Relaxed structures: Sn2Ge2SSe3

In Sn2Ge2SSe3, a fraction x of the S atoms was replaced by Te. Every composition used one cell of 16 atoms with 2 of these sites, and the atoms and the lattice relaxed.

Sn2Ge2SSe3 (Cm), relaxed in r2SCAN (VASP):
{"group": "Cm", "cell": {"a": 6.96, "b": 4.021, "c": 14.607, "beta": 99.05}, "sites": [["Ge", "2a", 0.2492, 0.5, 0.2473], ["Ge", "2a", 0.4939, 0, 0.4835], ["S", "2a", 0.3748, 0.5, 0.624], ["Se", "2a", 0.1282, 0.5, 0.8839], ["Se", "2a", 0.1306, 0, 0.3928], ["Se", "2a", 0.3855, 0, 0.1564], ["Sn", "2a", 0.2401, 0, 0.7202], ["Sn", "2a", 0.4976, 0.5, 0.9919]]}

Sn2Ge2SSe3 (Cm), relaxed in PBEsol (VASP):
{"group": "Cm", "cell": {"a": 6.959, "b": 4.013, "c": 13.577, "beta": 99.8}, "sites": [["Ge", "2a", 0.0022, 0.5, 0.5078], ["Ge", "2a", 0.247, 0, 0.7444], ["S", "2a", 0.1292, 0, 0.3855], ["Se", "2a", 0.1174, 0.5, 0.8507], ["Se", "2a", 0.372, 0.5, 0.6137], ["Se", "2a", 0.3753, 0, 0.1249], ["Sn", "2a", 0.2577, 0.5, 0.2733], ["Sn", "2a", 0.4993, 0.5, 0.9997]]}

Sn2Ge2SSe3 (Cm), relaxed in SG4 (VASP) (doubtful: it relaxed to a cell whose proportions differ from the given one's by over 8%):
{"group": "Cm", "cell": {"a": 6.928, "b": 3.996, "c": 13.414, "beta": 99.83}, "sites": [["Ge", "2a", 0.0029, 0.5, 0.5052], ["Ge", "2a", 0.2468, 0, 0.7409], ["S", "2a", 0.1294, 0, 0.3896], ["Se", "2a", 0.1172, 0.5, 0.852], ["Se", "2a", 0.3721, 0.5, 0.6159], ["Se", "2a", 0.3754, 0, 0.1278], ["Sn", "2a", 0.2576, 0.5, 0.2718], ["Sn", "2a", 0.4987, 0.5, 0.9968]]}

Sn2Ge2SSe3 (Cm), relaxed in HSE06 (VASP):
{"group": "Cm", "cell": {"a": 6.97, "b": 4.027, "c": 14.332, "beta": 99.26}, "sites": [["Ge", "2a", 0.2493, 0.5, 0.2485], ["Ge", "2a", 0.4948, 0, 0.4852], ["S", "2a", 0.3746, 0.5, 0.6226], ["Se", "2a", 0.1276, 0.5, 0.8824], ["Se", "2a", 0.1306, 0, 0.3917], ["Se", "2a", 0.3849, 0, 0.1548], ["Sn", "2a", 0.2406, 0, 0.7214], ["Sn", "2a", 0.4976, 0.5, 0.9933]]}

Sn4Ge4TeSSe6 (Pm), relaxed in PBEsol (VASP):
{"group": "Pm", "cell": {"a": 7.163, "b": 4.064, "c": 13.638, "beta": 100.52}, "sites": [["Ge", "1a", 0.2684, 0, 0.7377], ["Ge", "1a", 0.5346, 0, 0.5001], ["Ge", "1b", 0.0175, 0.5, 0.5199], ["Ge", "1b", 0.7654, 0.5, 0.7434], ["S", "1b", 0.6124, 0.5, 0.3959], ["Se", "1a", 0.3582, 0, 0.1175], ["Se", "1a", 0.6076, 0, 0.8574], ["Se", "1a", 0.8649, 0, 0.631], ["Se", "1b", 0.1054, 0.5, 0.8603], ["Se", "1b", 0.3615, 0.5, 0.6261], ["Se", "1b", 0.8605, 0.5, 0.1308], ["Sn", "1a", 0.7446, 0, 0.2543], ["Sn", "1a", 0.9993, 0, 0.9874], ["Sn", "1b", 0.2755, 0.5, 0.2555], ["Sn", "1b", 0.5039, 0.5, 0.9892], ["Te", "1a", 0.1204, 0, 0.3935]]}

Sn4Ge4TeSSe6 (Pm), relaxed in HSE06 (VASP):
{"group": "Pm", "cell": {"a": 7.557, "b": 4.078, "c": 13.809, "beta": 102.85}, "sites": [["Ge", "1a", 0.285, 0, 0.7399], ["Ge", "1a", 0.5377, 0, 0.497], ["Ge", "1b", 0.0379, 0.5, 0.5176], ["Ge", "1b", 0.7796, 0.5, 0.7381], ["S", "1b", 0.5958, 0.5, 0.3943], ["Se", "1a", 0.3515, 0, 0.1234], ["Se", "1a", 0.5999, 0, 0.8632], ["Se", "1a", 0.8544, 0, 0.6297], ["Se", "1b", 0.0958, 0.5, 0.864], ["Se", "1b", 0.3582, 0.5, 0.6311], ["Se", "1b", 0.8459, 0.5, 0.1304], ["Sn", "1a", 0.0073, 0, 0.9862], ["Sn", "1a", 0.749, 0, 0.249], ["Sn", "1b", 0.2788, 0.5, 0.2546], ["Sn", "1b", 0.5077, 0.5, 0.9877], ["Te", "1a", 0.1152, 0, 0.3939]]}

Sn2Ge2TeSe3 (Cm), relaxed in r2SCAN (VASP):
{"group": "Cm", "cell": {"a": 7.161, "b": 4.136, "c": 14.766, "beta": 99.21}, "sites": [["Ge", "2a", 0.0012, 0.5, 0.5053], ["Ge", "2a", 0.2434, 0, 0.7315], ["Se", "2a", 0.1245, 0.5, 0.8726], ["Se", "2a", 0.3782, 0, 0.1327], ["Se", "2a", 0.3817, 0.5, 0.6454], ["Sn", "2a", 0.2455, 0.5, 0.2348], ["Sn", "2a", 0.4918, 0.5, 0.9751], ["Te", "2a", 0.1339, 0, 0.4026]]}

Sn2Ge2TeSe3 (Cm), relaxed in PBEsol (VASP):
{"group": "Cm", "cell": {"a": 7.131, "b": 4.116, "c": 13.905, "beta": 99.74}, "sites": [["Ge", "2a", 0.0051, 0.5, 0.5145], ["Ge", "2a", 0.2459, 0, 0.738], ["Se", "2a", 0.1213, 0.5, 0.8642], ["Se", "2a", 0.3749, 0, 0.1238], ["Se", "2a", 0.3792, 0.5, 0.6397], ["Sn", "2a", 0.2475, 0.5, 0.2402], ["Sn", "2a", 0.4934, 0.5, 0.9804], ["Te", "2a", 0.1328, 0, 0.3992]]}

Sn2Ge2TeSe3 (Cm), relaxed in SG4 (VASP):
{"group": "Cm", "cell": {"a": 7.102, "b": 4.096, "c": 13.741, "beta": 99.89}, "sites": [["Ge", "2a", 0.0078, 0.5, 0.5179], ["Ge", "2a", 0.2482, 0, 0.7397], ["Se", "2a", 0.119, 0.5, 0.8606], ["Se", "2a", 0.3727, 0, 0.1211], ["Se", "2a", 0.3778, 0.5, 0.6377], ["Sn", "2a", 0.2483, 0.5, 0.2425], ["Sn", "2a", 0.4939, 0.5, 0.9817], ["Te", "2a", 0.1322, 0, 0.3987]]}

Sn2Ge2TeSe3 (Cm), relaxed in HSE06 (VASP):
{"group": "Cm", "cell": {"a": 7.156, "b": 4.136, "c": 14.542, "beta": 99.35}, "sites": [["Ge", "2a", 0.256, 0.5, 0.2672], ["Ge", "2a", 0.4981, 0, 0.4931], ["Se", "2a", 0.1189, 0, 0.3559], ["Se", "2a", 0.1224, 0.5, 0.8686], ["Se", "2a", 0.3761, 0, 0.1289], ["Sn", "2a", 0.008, 0, 0.0236], ["Sn", "2a", 0.2544, 0, 0.7645], ["Te", "2a", 0.3662, 0.5, 0.5982]]}
